Relaxed structures: HfZrSi2O8

A uniaxial stress strained HfZrSi2O8 along [100]. Positive strain is tensile. The atoms and the rest of the lattice relaxed, so that the only stress is the imposed one.

HfZrSi2O8 (I-4m2), -0.8% uniaxial strain along [100], relaxed in PBEsol (VASP):
{"group": "Imm2", "cell": {"a": 6.536, "b": 6.593, "c": 5.988}, "sites": [["Hf", "2b", 0, 0.5, 0.7494], ["O", "4c", 0.1843, 0.5, 0.4325], ["O", "4c", 0.1863, 0, 0.3197], ["O", "4d", 0, 0.1861, 0.6806], ["O", "4d", 0, 0.3159, 0.0672], ["Si", "2a", 0, 0, 0.5011], ["Si", "2b", 0, 0.5, 0.2489], ["Zr", "2a", 0, 0, 0.0006]]}

HfZrSi2O8 (I-4m2), -1.6% uniaxial strain along [100], relaxed in PBEsol (VASP):
{"group": "Imm2", "cell": {"a": 6.484, "b": 6.597, "c": 6.003}, "sites": [["Hf", "2b", 0, 0.5, 0.7487], ["O", "4c", 0.1846, 0.5, 0.4321], ["O", "4c", 0.1867, 0, 0.3201], ["O", "4d", 0, 0.1863, 0.6806], ["O", "4d", 0, 0.3158, 0.0673], ["Si", "2a", 0, 0, 0.5022], ["Si", "2b", 0, 0.5, 0.2478], ["Zr", "2a", 0, 0, 0.0014]]}

HfZrSi2O8 (I-4m2), -2.4% uniaxial strain along [100], relaxed in PBEsol (VASP):
{"group": "Imm2", "cell": {"a": 6.431, "b": 6.6, "c": 6.02}, "sites": [["Hf", "2b", 0, 0.5, 0.7478], ["O", "4c", 0.1849, 0.5, 0.4316], ["O", "4c", 0.1869, 0, 0.3205], ["O", "4d", 0, 0.1865, 0.6805], ["O", "4d", 0, 0.3156, 0.0674], ["Si", "2a", 0, 0, 0.5034], ["Si", "2b", 0, 0.5, 0.2466], ["Zr", "2a", 0, 0, 0.0023]]}

HfZrSi2O8 (I-4m2), -2.4% uniaxial strain along [100], other dimensions held, relaxed in PBEsol (VASP):
{"group": "Imm2", "cell": {"a": 6.431, "b": 6.589, "c": 5.974}, "sites": [["Hf", "2b", 0, 0.5, 0.748], ["O", "4c", 0.1851, 0.5, 0.4318], ["O", "4c", 0.1871, 0, 0.3203], ["O", "4d", 0, 0.1867, 0.6807], ["O", "4d", 0, 0.3154, 0.0671], ["Si", "2a", 0, 0, 0.5032], ["Si", "2b", 0, 0.5, 0.2468], ["Zr", "2a", 0, 0, 0.0021]]}
